Relaxed structures: TaWMoP3

In TaWMoP3, every P atom was replaced by N or As. Each began in the structure of TaWMoP3, and the atoms and the lattice relaxed within its symmetry.

TaWMoP3 (P3m1), relaxed in PBE (GPAW):
{"group": "P3m1", "cell": {"a": 3.268, "c": 9.759}, "sites": [["Mo", "1a", 0, 0, 0.6704], ["P", "1b", "1/3", "2/3", 0.1605], ["P", "1b", "1/3", "2/3", 0.5062], ["P", "1b", "1/3", "2/3", 0.833], ["Ta", "1a", 0, 0, 0.334], ["W", "1a", 0, 0, 0.9959]]}

TaWMoP3 (P3m1), relaxed in revTPSS (VASP):
{"group": "P3m1", "cell": {"a": 3.226, "c": 9.741}, "sites": [["Mo", "1a", 0, 0, 0.6707], ["P", "1b", "1/3", "2/3", 0.1605], ["P", "1b", "1/3", "2/3", 0.5056], ["P", "1b", "1/3", "2/3", 0.8335], ["Ta", "1a", 0, 0, 0.3336], ["W", "1a", 0, 0, 0.996]]}

TaWMoN3 (P3m1), relaxed in PBEsol (VASP):
{"group": "P3m1", "cell": {"a": 2.88, "c": 8.552}, "sites": [["Mo", "1a", 0, 0, 0.6681], ["N", "1b", "1/3", "2/3", 0.1634], ["N", "1b", "1/3", "2/3", 0.4996], ["N", "1b", "1/3", "2/3", 0.837], ["Ta", "1a", 0, 0, 0.3342], ["W", "1a", 0, 0, 0.9977]]}

TaWMoAs3 (P3m1), relaxed in PBE (GPAW):
{"group": "P3m1", "cell": {"a": 3.375, "c": 10.225}, "sites": [["As", "1b", "1/3", "2/3", 0.161], ["As", "1b", "1/3", "2/3", 0.5058], ["As", "1b", "1/3", "2/3", 0.833], ["Mo", "1a", 0, 0, 0.6699], ["Ta", "1a", 0, 0, 0.334], ["W", "1a", 0, 0, 0.9964]]}

TaWMoAs3 (P3m1), relaxed in revTPSS (VASP):
{"group": "P3m1", "cell": {"a": 3.321, "c": 10.199}, "sites": [["As", "1b", "1/3", "2/3", 0.1609], ["As", "1b", "1/3", "2/3", 0.5052], ["As", "1b", "1/3", "2/3", 0.8337], ["Mo", "1a", 0, 0, 0.6701], ["Ta", "1a", 0, 0, 0.3336], ["W", "1a", 0, 0, 0.9965]]}

TaWMoAs3 (P3m1), held on the lattice of TaWMoP3, relaxed in PBEsol (VASP):
{"group": "P3m1", "cell": {"a": 3.231, "c": 9.697}, "sites": [["As", "1b", "1/3", "2/3", 0.1627], ["As", "1b", "1/3", "2/3", 0.5052], ["As", "1b", "1/3", "2/3", 0.832], ["Mo", "1a", 0, 0, 0.6693], ["Ta", "1a", 0, 0, 0.3341], ["W", "1a", 0, 0, 0.9967]]}
